Relaxed structures: Tl3AsSe2S

A uniaxial stress strained Tl3AsSe2S along [001]. Positive strain is tensile. Indices refer to the conventional cell of the ordered crystal (Cm). The atoms and the rest of the lattice relaxed, so that the only stress is the imposed one.

Tl3AsSe2S (Cm), -1.6% uniaxial strain along [001], relaxed in PBE (our DFT code):
{"group": "Cm", "cell": {"a": 7.846, "b": 10.067, "c": 6.269, "beta": 118.98}, "sites": [["As", "2a", 0.4438, 0, 0.4413], ["S", "2a", 0.3955, 0, 0.0547], ["Se", "4b", 0.2525, 0.1905, 0.4423], ["Tl", "2a", 0.4998, 0.5, 0.5928], ["Tl", "4b", 0.3155, 0.2965, 0.0008]]}

Tl3AsSe2S (Cm), -1.6% uniaxial strain along [001], relaxed in LDA (CP2K):
{"group": "Cm", "cell": {"a": 7.182, "b": 9.562, "c": 5.906, "beta": 116.32}, "sites": [["As", "2a", 0.4618, 0, 0.4466], ["S", "2a", 0.441, 0, 0.0556], ["Se", "4b", 0.2358, 0.192, 0.4284], ["Tl", "2a", 0.01, 0, 0.6407], ["Tl", "4b", 0.2954, 0.311, 0.9876]]}

Tl3AsSe2S (Cm), -0.8% uniaxial strain along [001], relaxed in PBE (our DFT code):
{"group": "Cm", "cell": {"a": 7.873, "b": 10.087, "c": 6.32, "beta": 120.04}, "sites": [["As", "2a", 0.4461, 0, 0.444], ["S", "2a", 0.3896, 0, 0.0556], ["Se", "4b", 0.2576, 0.1908, 0.4473], ["Tl", "2a", 0.4953, 0.5, 0.5806], ["Tl", "4b", 0.3145, 0.2947, 0.0001]]}

Tl3AsSe2S (Cm), -0.8% uniaxial strain along [001], relaxed in LDA (CP2K):
{"group": "Cm", "cell": {"a": 7.175, "b": 9.528, "c": 5.955, "beta": 116.54}, "sites": [["As", "2a", 0.4629, 0, 0.4455], ["S", "2a", 0.4398, 0, 0.0564], ["Se", "4b", 0.2367, 0.1926, 0.4288], ["Tl", "2a", 0.0082, 0, 0.6379], ["Tl", "4b", 0.2954, 0.3105, 0.9888]]}

Tl3AsSe2S (Cm), +0.8% uniaxial strain along [001], relaxed in PBE (our DFT code):
{"group": "Cm", "cell": {"a": 7.855, "b": 10.068, "c": 6.422, "beta": 120.72}, "sites": [["As", "2a", 0.4483, 0, 0.4424], ["S", "2a", 0.3868, 0, 0.0568], ["Se", "4b", 0.2605, 0.1911, 0.4483], ["Tl", "2a", 0.4933, 0.5, 0.5748], ["Tl", "4b", 0.3128, 0.2943, 0.0022]]}

Tl3AsSe2S (Cm), +0.8% uniaxial strain along [001], relaxed in LDA (CP2K):
{"group": "Cm", "cell": {"a": 7.153, "b": 9.496, "c": 6.052, "beta": 117.07}, "sites": [["As", "2a", 0.465, 0, 0.444], ["S", "2a", 0.4399, 0, 0.0597], ["Se", "4b", 0.2381, 0.193, 0.4284], ["Tl", "2a", 0.0066, 0, 0.6334], ["Tl", "4b", 0.2937, 0.3096, 0.9905]]}

Tl3AsSe2S (Cm), +1.6% uniaxial strain along [001], relaxed in PBE (our DFT code):
{"group": "Cm", "cell": {"a": 7.845, "b": 10.056, "c": 6.473, "beta": 120.98}, "sites": [["As", "2a", 0.4492, 0, 0.4412], ["S", "2a", 0.386, 0, 0.0574], ["Se", "4b", 0.2615, 0.1912, 0.448], ["Tl", "2a", 0.4931, 0.5, 0.5732], ["Tl", "4b", 0.3119, 0.2944, 0.0036]]}

Tl3AsSe2S (Cm), +1.6% uniaxial strain along [001], relaxed in r2SCAN (our DFT code):
{"group": "Cm", "cell": {"a": 7.557, "b": 9.881, "c": 6.348, "beta": 118.99}, "sites": [["As", "2a", 0.4533, 0, 0.4367], ["S", "2a", 0.4094, 0, 0.0606], ["Se", "4b", 0.2523, 0.1893, 0.4365], ["Tl", "2a", 0.4988, 0.5, 0.6003], ["Tl", "4b", 0.3044, 0.301, 0.0022]]}

Tl3AsSe2S (Cm), +1.6% uniaxial strain along [001], relaxed in LDA (CP2K):
{"group": "Cm", "cell": {"a": 7.148, "b": 9.486, "c": 6.1, "beta": 117.39}, "sites": [["As", "2a", 0.466, 0, 0.4437], ["S", "2a", 0.4399, 0, 0.0617], ["Se", "4b", 0.2388, 0.1931, 0.4282], ["Tl", "2a", 0.0059, 0, 0.6308], ["Tl", "4b", 0.2928, 0.309, 0.9912]]}

Tl3AsSe2S (Cm), +1.6% uniaxial strain along [001], other dimensions held, relaxed in PBE (our DFT code):
{"group": "Cm", "cell": {"a": 7.889, "b": 10.075, "c": 6.473, "beta": 120.77}, "sites": [["As", "2a", 0.4466, 0, 0.4404], ["S", "2a", 0.3845, 0, 0.0571], ["Se", "4b", 0.2603, 0.1912, 0.4472], ["Tl", "2a", 0.4948, 0.5, 0.5741], ["Tl", "4b", 0.3143, 0.2937, 0.0045]]}

Tl3AsSe2S (Cm), +1.6% uniaxial strain along [001], other dimensions held, relaxed in LDA (CP2K):
{"group": "Cm", "cell": {"a": 7.189, "b": 9.515, "c": 6.1, "beta": 117.23}, "sites": [["As", "2a", 0.464, 0, 0.4426], ["S", "2a", 0.4377, 0, 0.0603], ["Se", "4b", 0.2388, 0.1929, 0.4282], ["Tl", "2a", 0.0065, 0, 0.6307], ["Tl", "4b", 0.2946, 0.3088, 0.9925]]}
